Relaxed structures: Rb2SnCl6

In Rb2SnCl6, a fraction x of the Cl atoms was replaced by Br. Every composition used one cell of 9 atoms with 6 of these sites, and the atoms and the lattice relaxed.

Rb2SnCl6 (Fm-3m), relaxed in PBE:
{"group": "Fm-3m", "cell": {"a": 10.446}, "sites": [["Cl", "24e", 0, 0, 0.2368], ["Rb", "8c", 0.25, 0.25, 0.25], ["Sn", "4a", 0, 0, 0]]}

Rb2SnCl6 (Fm-3m), relaxed in r2SCAN+D3(BJ)-ATM:
{"group": "Fm-3m", "cell": {"a": 10.077}, "sites": [["Cl", "24e", 0, 0, 0.2426], ["Rb", "8c", 0.25, 0.25, 0.25], ["Sn", "4a", 0, 0, 0]]}

Rb2SnBr3Cl3 (Fmm2), relaxed in r2SCAN+D3(BJ)-ATM:
{"group": "Fmm2", "cell": {"a": 10.3, "b": 10.43, "c": 10.431}, "sites": [["Br", "4a", 0, 0, 0.2478], ["Br", "8c", 0, 0.2498, 0.999], ["Cl", "4a", 0, 0, 0.7625], ["Cl", "8d", 0.2383, 0, 0.9978], ["Rb", "8b", 0.25, 0.25, 0.2491], ["Sn", "4a", 0, 0, 0.9978]]}
